Relaxed structures: BN

A uniaxial stress strained BN along [001]. Positive strain is tensile. The atoms and the rest of the lattice relaxed, so that the only stress is the imposed one.

BN (F-43m), relaxed in optB88-vdW (VASP):
{"group": "F-43m", "cell": {"a": 3.624}, "sites": [["B", "4a", 0, 0, 0], ["N", "4c", 0.25, 0.25, 0.25]]}

BN (F-43m), -2.4% uniaxial strain along [001], relaxed in r2SCAN (VASP):
{"group": "I-4m2", "cell": {"a": 2.567, "c": 3.527}, "sites": [["B", "2a", 0, 0, 0], ["N", "2d", 0, 0.5, 0.75]]}

BN (F-43m), -2.4% uniaxial strain along [001], relaxed in PBEsol (GPAW):
{"group": "I-4m2", "cell": {"a": 2.561, "c": 3.518}, "sites": [["B", "2a", 0, 0, 0], ["N", "2d", 0, 0.5, 0.75]]}

BN (F-43m), -2.4% uniaxial strain along [001], relaxed in optB88-vdW (VASP):
{"group": "I-4m2", "cell": {"a": 2.574, "c": 3.537}, "sites": [["B", "2a", 0, 0, 0], ["N", "2d", 0, 0.5, 0.75]]}

BN (F-43m), -1.2% uniaxial strain along [001], relaxed in r2SCAN (VASP):
{"group": "I-4m2", "cell": {"a": 2.561, "c": 3.57}, "sites": [["B", "2a", 0, 0, 0], ["N", "2c", 0, 0.5, 0.25]]}

BN (F-43m), -1.2% uniaxial strain along [001], relaxed in PBEsol (GPAW):
{"group": "I-4m2", "cell": {"a": 2.555, "c": 3.561}, "sites": [["B", "2a", 0, 0, 0], ["N", "2c", 0, 0.5, 0.25]]}

BN (F-43m), -1.2% uniaxial strain along [001], relaxed in optB88-vdW (VASP):
{"group": "I-4m2", "cell": {"a": 2.568, "c": 3.58}, "sites": [["B", "2a", 0, 0, 0], ["N", "2c", 0, 0.5, 0.25]]}

BN (F-43m), +1.2% uniaxial strain along [001], relaxed in r2SCAN (VASP):
{"group": "I-4m2", "cell": {"a": 2.55, "c": 3.657}, "sites": [["B", "2a", 0, 0, 0], ["N", "2d", 0, 0.5, 0.75]]}

BN (F-43m), +1.2% uniaxial strain along [001], relaxed in optB88-vdW (VASP):
{"group": "I-4m2", "cell": {"a": 2.557, "c": 3.667}, "sites": [["B", "2a", 0, 0, 0], ["N", "2d", 0, 0.5, 0.75]]}

BN (F-43m), +2.4% uniaxial strain along [001], relaxed in r2SCAN (VASP):
{"group": "I-4m2", "cell": {"a": 2.545, "c": 3.7}, "sites": [["B", "2a", 0, 0, 0], ["N", "2d", 0, 0.5, 0.75]]}

BN (F-43m), +2.4% uniaxial strain along [001], relaxed in optB88-vdW (VASP):
{"group": "I-4m2", "cell": {"a": 2.552, "c": 3.711}, "sites": [["B", "2a", 0, 0, 0], ["N", "2d", 0, 0.5, 0.75]]}

BN (F-43m), +2.4% uniaxial strain along [001], other dimensions held, relaxed in r2SCAN (VASP):
{"group": "I-4m2", "cell": {"a": 2.555, "c": 3.7}, "sites": [["B", "2a", 0, 0, 0], ["N", "2d", 0, 0.5, 0.75]]}

BN (F-43m), +2.4% uniaxial strain along [001], other dimensions held, relaxed in PBEsol (GPAW):
{"group": "I-4m2", "cell": {"a": 2.549, "c": 3.691}, "sites": [["B", "2a", 0, 0, 0], ["N", "2d", 0, 0.5, 0.75]]}

BN (F-43m), +2.4% uniaxial strain along [001], other dimensions held, relaxed in optB88-vdW (VASP):
{"group": "I-4m2", "cell": {"a": 2.562, "c": 3.711}, "sites": [["B", "2a", 0, 0, 0], ["N", "2d", 0, 0.5, 0.75]]}
